Relaxed structures: Hf3Zr2CN4

In Hf3Zr2CN4, one Zr atom in 10 was replaced by Ta or Bi. All runs used one cell of 50 atoms, in which the atoms and the lattice relaxed.

Hf3Zr2CN4 (I4/mmm), relaxed in r2SCAN:
{"group": "I4/mmm", "cell": {"a": 3.234, "c": 22.877}, "sites": [["C", "2a", 0, 0, 0], ["Hf", "2b", 0, 0, 0.5], ["Hf", "4e", 0, 0, 0.3003], ["N", "4e", 0, 0, 0.2018], ["N", "4e", 0, 0, 0.399], ["Zr", "4e", 0, 0, 0.0996]]}

Hf3Zr2CN4 (I4/mmm), relaxed in HSE06:
{"group": "I4/mmm", "cell": {"a": 3.226, "c": 22.813}, "sites": [["C", "2a", 0, 0, 0], ["Hf", "2b", 0, 0, 0.5], ["Hf", "4e", 0, 0, 0.3003], ["N", "4e", 0, 0, 0.2015], ["N", "4e", 0, 0, 0.399], ["Zr", "4e", 0, 0, 0.0996]]}

Ta substituting for Zr in Hf3Zr2CN4 (I4/mmm), 1 in 10, relaxed in r2SCAN:
{"group": "I4", "cell": {"a": 7.217, "c": 22.84}, "sites": [["C", "2a", 0, 0, 0.3976], ["C", "8c", 0.0999, 0.3002, 0.8999], ["Hf", "2a", 0, 0, 0.0996], ["Hf", "2a", 0, 0, 0.7007], ["Hf", "2a", 0, 0, 0.8999], ["Hf", "8c", 0.1001, 0.2999, 0.5998], ["Hf", "8c", 0.1002, 0.2995, 0.2005], ["Hf", "8c", 0.1002, 0.3, 0.3995], ["N", "2a", 0, 0, 0.0012], ["N", "2a", 0, 0, 0.2002], ["N", "2a", 0, 0, 0.6011], ["N", "2a", 0, 0, 0.7992], ["N", "8c", 0.0994, 0.293, 0.2992], ["N", "8c", 0.1, 0.2998, 0.1019], ["N", "8c", 0.1002, 0.3002, 0.5009], ["N", "8c", 0.1002, 0.3005, 0.6983], ["Ta", "2a", 0, 0, 0.3029], ["Zr", "2a", 0, 0, 0.4982], ["Zr", "8c", 0.0998, 0.301, 0.8003], ["Zr", "8c", 0.1002, 0.3002, 0.9996]]}

Ta substituting for Zr in Hf3Zr2CN4 (I4/mmm), 1 in 10, relaxed in PBEsol:
{"group": "I4", "cell": {"a": 7.171, "c": 22.696}, "sites": [["C", "2a", 0, 0, 0.3976], ["C", "8c", 0.0999, 0.3002, 0.8999], ["Hf", "2a", 0, 0, 0.0999], ["Hf", "2a", 0, 0, 0.7005], ["Hf", "2a", 0, 0, 0.8999], ["Hf", "8c", 0.1001, 0.2999, 0.5998], ["Hf", "8c", 0.1001, 0.2994, 0.2005], ["Hf", "8c", 0.1003, 0.3, 0.3996], ["N", "2a", 0, 0, 0.001], ["N", "2a", 0, 0, 0.2004], ["N", "2a", 0, 0, 0.6009], ["N", "2a", 0, 0, 0.7994], ["N", "8c", 0.0994, 0.2931, 0.2995], ["N", "8c", 0.1, 0.2999, 0.1017], ["N", "8c", 0.1001, 0.3001, 0.5006], ["N", "8c", 0.1001, 0.3004, 0.6985], ["Ta", "2a", 0, 0, 0.3021], ["Zr", "2a", 0, 0, 0.4987], ["Zr", "8c", 0.0994, 0.3009, 0.8], ["Zr", "8c", 0.1002, 0.3001, 0.9999]]}

Ta substituting for Zr in Hf3Zr2CN4 (I4/mmm), 1 in 10, relaxed in HSE06:
{"group": "I4", "cell": {"a": 7.199, "c": 22.779}, "sites": [["C", "2a", 0, 0, 0.3977], ["C", "8c", 0.0999, 0.3002, 0.8999], ["Hf", "2a", 0, 0, 0.0996], ["Hf", "2a", 0, 0, 0.7007], ["Hf", "2a", 0, 0, 0.8999], ["Hf", "8c", 0.1001, 0.2999, 0.3995], ["Hf", "8c", 0.1002, 0.3, 0.5998], ["Hf", "8c", 0.1003, 0.2996, 0.2006], ["N", "2a", 0, 0, 0.0011], ["N", "2a", 0, 0, 0.2003], ["N", "2a", 0, 0, 0.6008], ["N", "2a", 0, 0, 0.7993], ["N", "8c", 0.0996, 0.2941, 0.2993], ["N", "8c", 0.1, 0.2999, 0.1016], ["N", "8c", 0.1002, 0.3007, 0.6986], ["N", "8c", 0.1004, 0.3003, 0.5009], ["Ta", "2a", 0, 0, 0.3027], ["Zr", "2a", 0, 0, 0.4982], ["Zr", "8c", 0.1003, 0.3011, 0.8003], ["Zr", "8c", 0.1005, 0.3004, 0.9995]]}

Bi substituting for Zr in Hf3Zr2CN4 (I4/mmm), 1 in 10, relaxed in r2SCAN:
{"group": "I4", "cell": {"a": 7.266, "c": 23.0}, "sites": [["Bi", "2a", 0, 0, 0.5057], ["C", "2a", 0, 0, 0.6049], ["C", "8c", 0.1012, 0.2999, 0.1002], ["Hf", "2a", 0, 0, 0.1006], ["Hf", "2a", 0, 0, 0.2978], ["Hf", "2a", 0, 0, 0.8996], ["Hf", "8c", 0.1008, 0.3005, 0.7994], ["Hf", "8c", 0.1013, 0.304, 0.6018], ["Hf", "8c", 0.1019, 0.3025, 0.3987], ["N", "2a", 0, 0, 0.2003], ["N", "2a", 0, 0, 0.3927], ["N", "2a", 0, 0, 0.8022], ["N", "2a", 0, 0, 0.9987], ["N", "8c", 0.0995, 0.2994, 0.3014], ["N", "8c", 0.0999, 0.3001, 0.7011], ["N", "8c", 0.1007, 0.3135, 0.4976], ["N", "8c", 0.1007, 0.301, 0.8982], ["Zr", "2a", 0, 0, 0.7017], ["Zr", "8c", 0.101, 0.3005, 0.1998], ["Zr", "8c", 0.1011, 0.2952, 0.0007]]}

Bi substituting for Zr in Hf3Zr2CN4 (I4/mmm), 1 in 10, relaxed in PBEsol:
{"group": "I4", "cell": {"a": 7.22, "c": 22.85}, "sites": [["Bi", "2a", 0, 0, 0.3049], ["C", "2a", 0, 0, 0.405], ["C", "8c", 0.1011, 0.2998, 0.9002], ["Hf", "2a", 0, 0, 0.0977], ["Hf", "2a", 0, 0, 0.6997], ["Hf", "2a", 0, 0, 0.9005], ["Hf", "8c", 0.1006, 0.3006, 0.5996], ["Hf", "8c", 0.1009, 0.3037, 0.4016], ["Hf", "8c", 0.1014, 0.3023, 0.1988], ["N", "2a", 0, 0, 0], ["N", "2a", 0, 0, 0.1933], ["N", "2a", 0, 0, 0.602], ["N", "2a", 0, 0, 0.7989], ["N", "8c", 0.0996, 0.2994, 0.1011], ["N", "8c", 0.0999, 0.3, 0.501], ["N", "8c", 0.1005, 0.3006, 0.6984], ["N", "8c", 0.1006, 0.3136, 0.2982], ["Zr", "2a", 0, 0, 0.5019], ["Zr", "8c", 0.1007, 0.3004, 0], ["Zr", "8c", 0.1016, 0.2952, 0.8003]]}

Bi substituting for Zr in Hf3Zr2CN4 (I4/mmm), 1 in 10, relaxed in HSE06:
{"group": "I4", "cell": {"a": 7.248, "c": 22.936}, "sites": [["Bi", "2a", 0, 0, 0.3057], ["C", "2a", 0, 0, 0.4047], ["C", "8c", 0.1012, 0.2998, 0.9002], ["Hf", "2a", 0, 0, 0.0977], ["Hf", "2a", 0, 0, 0.6998], ["Hf", "2a", 0, 0, 0.9005], ["Hf", "8c", 0.101, 0.3006, 0.5994], ["Hf", "8c", 0.1013, 0.304, 0.4016], ["Hf", "8c", 0.102, 0.3025, 0.1989], ["N", "2a", 0, 0, 0.0003], ["N", "2a", 0, 0, 0.1928], ["N", "2a", 0, 0, 0.6018], ["N", "2a", 0, 0, 0.7988], ["N", "8c", 0.0994, 0.2994, 0.1011], ["N", "8c", 0.1, 0.3001, 0.5011], ["N", "8c", 0.1005, 0.3133, 0.2979], ["N", "8c", 0.1006, 0.301, 0.6985], ["Zr", "2a", 0, 0, 0.5016], ["Zr", "8c", 0.1012, 0.2951, 0.8007], ["Zr", "8c", 0.1015, 0.3008, 0.9997]]}
